Relaxed structures: ZrTaCN

One point defect at a time was put into ZrTaCN: N vacancy; H interstitial. The perfect cell has 28 atoms. Its lattice was held, and the atoms relaxed.

A neutral N vacancy in ZrTaCN (R3m), 28-atom cell, relaxed in PBE (VASP):
{"group": "R3", "cell": {"a": 8.487, "c": 15.831}, "sites": [["C", "3a", 0, 0, 0.5758], ["C", "9b", 0.0475, 0.2382, 0.2422], ["C", "9b", 0.1431, 0.7135, 0.5769], ["N", "9b", 0.0483, 0.2383, 0.7341], ["N", "9b", 0.1435, 0.7148, 0.0673], ["Ta", "3a", 0, 0, 0.3186], ["Ta", "9b", 0.0486, 0.2464, 0.9841], ["Ta", "9b", 0.1435, 0.7145, 0.319], ["Zr", "3a", 0, 0, 0.8243], ["Zr", "9b", 0.0474, 0.2384, 0.4899], ["Zr", "9b", 0.137, 0.7141, 0.8245]]}

A neutral H interstitial in ZrTaCN (R3m), 28-atom cell, relaxed in PBE (VASP):
{"group": "R3", "cell": {"a": 8.487, "c": 15.831}, "sites": [["C", "3a", 0, 0, 0.0108], ["C", "9b", 0.0489, 0.2382, 0.6719], ["C", "9b", 0.1433, 0.7152, 0.0032], ["H", "3a", 0, 0, 0.873], ["N", "3a", 0, 0, 0.4956], ["N", "9b", 0.0457, 0.2387, 0.1629], ["N", "9b", 0.1283, 0.7178, 0.4939], ["Ta", "3a", 0, 0, 0.7497], ["Ta", "9b", 0.0467, 0.2364, 0.4132], ["Ta", "9b", 0.1399, 0.7117, 0.7468], ["Zr", "3a", 0, 0, 0.2521], ["Zr", "9b", 0.0459, 0.235, 0.9187], ["Zr", "9b", 0.1444, 0.7161, 0.2532]]}
